Relaxed structures: HfZr2Al

In HfZr2Al, every Hf atom was replaced by Sc, Ti or Mn. Each began in the structure of HfZr2Al, and the atoms and the lattice relaxed within its symmetry.

TiZr2Al (Fm-3m), spin-polarized, not the ground state, relaxed in PBE (VASP):
{"group": "Fm-3m", "cell": {"a": 6.838}, "sites": [["Al", "4a", 0, 0, 0], ["Ti", "4b", 0, 0, 0.5], ["Zr", "8c", 0.25, 0.25, 0.25]]}

TiZr2Al (Fm-3m), held on the lattice of HfZr2Al, spin-polarized, relaxed in PBE (VASP):
{"group": "Fm-3m", "cell": {"a": 6.937}, "sites": [["Al", "4a", 0, 0, 0], ["Ti", "4b", 0, 0, 0.5], ["Zr", "8c", 0.25, 0.25, 0.25]]}
